Relaxed structures: AgCu7O4

Biaxial strain was applied to AgCu7O4 in the (001) plane. Positive strain is tensile. Indices refer to the conventional cell of the ordered crystal (C2/m). The atoms and the rest of the lattice relaxed, so that the only stress is the imposed one.

AgCu7O4 (C2/m), +1.5% biaxial strain in the (001) plane, relaxed in PBEsol (VASP):
{"group": "C2/m", "cell": {"a": 6.447, "b": 5.841, "c": 8.511, "beta": 98.78}, "sites": [["Ag", "2c", 0, 0, 0.5], ["Cu", "2a", 0, 0, 0], ["Cu", "2b", 0, 0.5, 0], ["Cu", "2d", 0, 0.5, 0.5], ["Cu", "8j", 0.2316, 0.2503, 0.7625], ["O", "4i", 0.2287, 0, 0.8921], ["O", "4i", 0.2464, 0.5, 0.6356]]}

AgCu7O4 (C2/m), +3% biaxial strain in the (001) plane, relaxed in PBEsol (VASP):
{"group": "C2/m", "cell": {"a": 6.541, "b": 5.927, "c": 8.282, "beta": 98.38}, "sites": [["Ag", "2c", 0, 0, 0.5], ["Cu", "2a", 0, 0, 0], ["Cu", "2b", 0, 0.5, 0], ["Cu", "2d", 0, 0.5, 0.5], ["Cu", "8j", 0.2321, 0.2498, 0.7625], ["O", "4i", 0.2307, 0, 0.8932], ["O", "4i", 0.245, 0.5, 0.6355]]}

AgCu7O4 (C2/m), +4.5% biaxial strain in the (001) plane, relaxed in PBEsol (VASP):
{"group": "C2/m", "cell": {"a": 6.637, "b": 6.013, "c": 8.049, "beta": 97.89}, "sites": [["Ag", "2c", 0, 0, 0.5], ["Cu", "2a", 0, 0, 0], ["Cu", "2b", 0, 0.5, 0], ["Cu", "2d", 0, 0.5, 0.5], ["Cu", "8j", 0.2325, 0.2494, 0.7626], ["O", "4i", 0.2328, 0, 0.8944], ["O", "4i", 0.2433, 0.5, 0.6354]]}

AgCu7O4 (C2/m), +4.5% biaxial strain in the (001) plane, other dimensions held, relaxed in PBEsol (VASP):
{"group": "C2/m", "cell": {"a": 6.637, "b": 6.013, "c": 8.752, "beta": 99.69}, "sites": [["Ag", "2c", 0, 0, 0.5], ["Cu", "2a", 0, 0, 0], ["Cu", "2b", 0, 0.5, 0], ["Cu", "2d", 0, 0.5, 0.5], ["Cu", "8j", 0.2239, 0.2497, 0.7645], ["O", "4i", 0.2276, 0, 0.8919], ["O", "4i", 0.2368, 0.5, 0.6427]]}
